Relaxed structures: InSbS2Se

Sheets with different numbers of (100) layers were taken from layered InSbS2Se, stacked as in the bulk. Indices refer to the conventional cell of the ordered crystal (P21/m). Each sheet stands free in vacuum, and its atoms and in-plane lattice relaxed.

InSbS2Se (P21/m), relaxed in HSE06+D3 (VASP):
{"group": "P2_1/m", "cell": {"a": 6.466, "b": 5.315, "c": 7.913, "beta": 95.72}, "sites": [["In", "2e", 0.1142, 0.75, 0.3668], ["S", "2e", 0.083, 0.25, 0.3871], ["S", "2e", 0.1069, 0.25, 0.9311], ["Sb", "2e", 0.2296, 0.75, 0.9315], ["Se", "2e", 0.4542, 0.75, 0.2248]]}

InSbS2Se (P21/m), relaxed in rVV10 (our DFT code):
{"group": "P2_1/m", "cell": {"a": 6.382, "b": 5.436, "c": 7.958, "beta": 99.09}, "sites": [["In", "2e", 0.1327, 0.75, 0.378], ["S", "2e", 0.078, 0.25, 0.3839], ["S", "2e", 0.1082, 0.25, 0.9316], ["Sb", "2e", 0.237, 0.75, 0.9325], ["Se", "2e", 0.4841, 0.75, 0.2512]]}

InSbS2Se (P21/m), relaxed in r2SCAN+D3(BJ)-ATM (our DFT code):
{"group": "P2_1/m", "cell": {"a": 6.366, "b": 5.342, "c": 7.914, "beta": 98.41}, "sites": [["In", "2e", 0.1203, 0.75, 0.3733], ["S", "2e", 0.0777, 0.25, 0.3842], ["S", "2e", 0.1088, 0.25, 0.9332], ["Sb", "2e", 0.2348, 0.75, 0.9387], ["Se", "2e", 0.4677, 0.75, 0.2456]]}

A sheet of InSbS2Se (P21/m), 1 layer, relaxed in HSE06+D3 (VASP):
10
Lattice="5.4075 0 0 0 8.1435 0 0 0 19.1015" pbc="T T F"
Se 1.352 6.55 6.684
Sb 1.352 0.494 8.11
S 4.056 0.701 8.822
In 1.352 5.181 8.849
S 4.056 5.05 9.049
S 1.352 3.094 10.053
In 4.056 2.963 10.252
S 1.352 7.442 10.28
Sb 4.056 7.65 10.991
Se 4.056 1.594 12.417

A sheet of InSbS2Se (P21/m), 1 layer, relaxed in rVV10 (our DFT code):
10
Lattice="5.5579 0 0 0 8.162 0 0 0 19.1015" pbc="T T F"
Se 1.389 6.571 6.608
Sb 1.389 0.531 8.101
S 4.168 0.729 8.808
In 1.389 5.169 8.809
S 4.168 5.068 8.986
S 1.389 3.094 10.115
In 4.168 2.993 10.293
S 1.389 7.433 10.293
Sb 4.168 7.631 11
Se 4.168 1.591 12.493

A sheet of InSbS2Se (P21/m), 1 layer, relaxed in r2SCAN+D3(BJ) (our DFT code):
10
Lattice="5.4246 0 0 0 8.0499 0 0 0 19.1015" pbc="T T F"
Se 1.356 6.482 6.656
Sb 1.356 0.521 8.092
S 4.068 0.688 8.833
In 1.356 5.119 8.835
S 4.068 4.982 8.983
S 1.356 3.067 10.118
In 4.068 2.931 10.267
S 1.356 7.362 10.269
Sb 4.068 7.529 11.009
Se 4.068 1.568 12.445

A sheet of InSbS2Se (P21/m), 1 layer, relaxed in r2SCAN+D3(BJ)-ATM (our DFT code):
10
Lattice="5.4259 0 0 0 8.0672 0 0 0 19.1015" pbc="T T F"
Se 1.356 6.492 6.66
Sb 1.356 0.516 8.093
S 4.069 0.691 8.831
In 1.356 5.131 8.84
S 4.069 4.996 8.992
S 1.356 3.071 10.11
In 4.069 2.937 10.262
S 1.356 7.376 10.27
Sb 4.069 7.551 11.008
Se 4.069 1.575 12.441

A sheet of InSbS2Se (P21/m), 2 layers, relaxed in HSE06+D3 (VASP):
20
Lattice="5.3476 0 0 0 7.9992 0 0 0 25.4032" pbc="T T F"
Se 1.337 6.196 6.605
Sb 1.337 0.316 7.994
S 4.011 0.432 8.775
In 1.337 4.868 8.793
S 4.011 4.713 8.998
S 1.337 2.808 10.065
In 4.011 2.629 10.233
S 1.337 7.142 10.179
Sb 4.011 7.106 10.938
Se 4.011 1.256 12.409
Se 1.337 5.73 12.995
Sb 1.337 7.88 14.465
In 1.337 4.357 15.17
S 4.011 7.843 15.224
S 4.011 4.178 15.339
S 1.337 2.273 16.405
In 4.011 2.118 16.611
S 1.337 6.554 16.629
Sb 4.011 6.67 17.409
Se 4.011 0.79 18.798

A sheet of InSbS2Se (P21/m), 2 layers, relaxed in rVV10 (our DFT code):
20
Lattice="5.4827 0 0 0 8.0244 0 0 0 25.4032" pbc="T T F"
Se 1.371 6.36 6.574
Sb 1.371 0.512 8.008
S 4.112 0.614 8.805
In 1.371 5.008 8.8
S 4.112 4.878 9.006
S 1.371 2.941 10.152
S 1.371 7.3 10.225
In 4.112 2.797 10.345
Sb 4.112 7.201 10.988
Se 4.112 1.393 12.561
Se 1.371 5.615 12.843
Sb 1.371 7.831 14.415
In 1.371 4.211 15.058
S 4.112 7.732 15.178
S 4.112 4.067 15.251
S 1.371 2.13 16.397
In 4.112 2 16.603
S 1.371 6.395 16.598
Sb 4.112 6.496 17.395
Se 4.112 0.649 18.829

A sheet of InSbS2Se (P21/m), 2 layers, relaxed in r2SCAN+D3(BJ) (our DFT code):
20
Lattice="5.368 0 0 0 7.9446 0 0 0 25.4032" pbc="T T F"
Se 1.342 6.279 6.653
Sb 1.342 0.472 8.034
S 4.026 0.575 8.833
In 1.342 4.966 8.858
S 4.026 4.812 9.028
S 1.342 2.904 10.149
S 1.342 7.233 10.232
In 4.026 2.748 10.32
Sb 4.026 7.157 10.992
Se 4.026 1.37 12.497
Se 1.342 5.569 12.906
Sb 1.342 7.726 14.412
In 1.342 4.191 15.084
S 4.026 7.65 15.171
S 4.026 4.034 15.254
S 1.342 2.127 16.375
In 4.026 1.972 16.546
S 1.342 6.364 16.57
Sb 4.026 6.466 17.369
Se 4.026 0.66 18.75

A sheet of InSbS2Se (P21/m), 2 layers, relaxed in r2SCAN+D3(BJ)-ATM (our DFT code):
20
Lattice="5.3714 0 0 0 7.9649 0 0 0 25.4032" pbc="T T F"
Se 1.343 6.277 6.643
Sb 1.343 0.451 8.021
S 4.029 0.56 8.82
In 1.343 4.964 8.848
S 4.029 4.81 9.019
S 1.343 2.898 10.132
S 1.343 7.234 10.22
In 4.029 2.739 10.3
Sb 4.029 7.168 10.981
Se 4.029 1.361 12.481
Se 1.343 5.595 12.923
Sb 1.343 7.753 14.422
In 1.343 4.217 15.103
S 4.029 7.688 15.183
S 4.029 4.059 15.272
S 1.343 2.146 16.384
In 4.029 1.992 16.555
S 1.343 6.396 16.583
Sb 4.029 6.506 17.382
Se 4.029 0.679 18.761
